Relaxed structures: GeSi3

In GeSi3 at 2 GPa, every Si atom was replaced by Sn or Pb. Each began in the structure of GeSi3, and the atoms and the lattice relaxed at 2 GPa within its symmetry.

GeSi3 (C2/m), at 2 GPa, relaxed in LDA (CP2K):
{"group": "C2/m", "cell": {"a": 12.655, "b": 3.82, "c": 6.605, "beta": 100.04}, "sites": [["Ge", "4i", 0.0318, 0.5, 0.84], ["Si", "4i", 0.0326, 0, 0.3478], ["Si", "4i", 0.2185, 0, 0.4074], ["Si", "4i", 0.2209, 0.5, 0.9059]]}

GeSn3 (C2/m), at 2 GPa, relaxed in r2SCAN (VASP):
{"group": "C2/m", "cell": {"a": 14.698, "b": 4.433, "c": 7.689, "beta": 99.89}, "sites": [["Ge", "4i", 0.0282, 0.5, 0.8566], ["Sn", "4i", 0.0268, 0, 0.3288], ["Sn", "4i", 0.2098, 0.5, 0.9104], ["Sn", "4i", 0.2199, 0, 0.4001]]}

GeSn3 (C2/m), at 2 GPa, relaxed in PBEsol (VASP):
{"group": "C2/m", "cell": {"a": 14.647, "b": 4.412, "c": 7.652, "beta": 99.86}, "sites": [["Ge", "4i", 0.0279, 0.5, 0.8561], ["Sn", "4i", 0.0267, 0, 0.3291], ["Sn", "4i", 0.2094, 0.5, 0.9107], ["Sn", "4i", 0.2198, 0, 0.3997]]}

GeSn3 (C2/m), at 2 GPa, relaxed in LDA (CP2K):
{"group": "C2/m", "cell": {"a": 14.393, "b": 4.346, "c": 7.528, "beta": 99.89}, "sites": [["Ge", "4i", 0.0285, 0.5, 0.8559], ["Sn", "4i", 0.0271, 0, 0.3298], ["Sn", "4i", 0.2107, 0.5, 0.9101], ["Sn", "4i", 0.2199, 0, 0.4007]]}
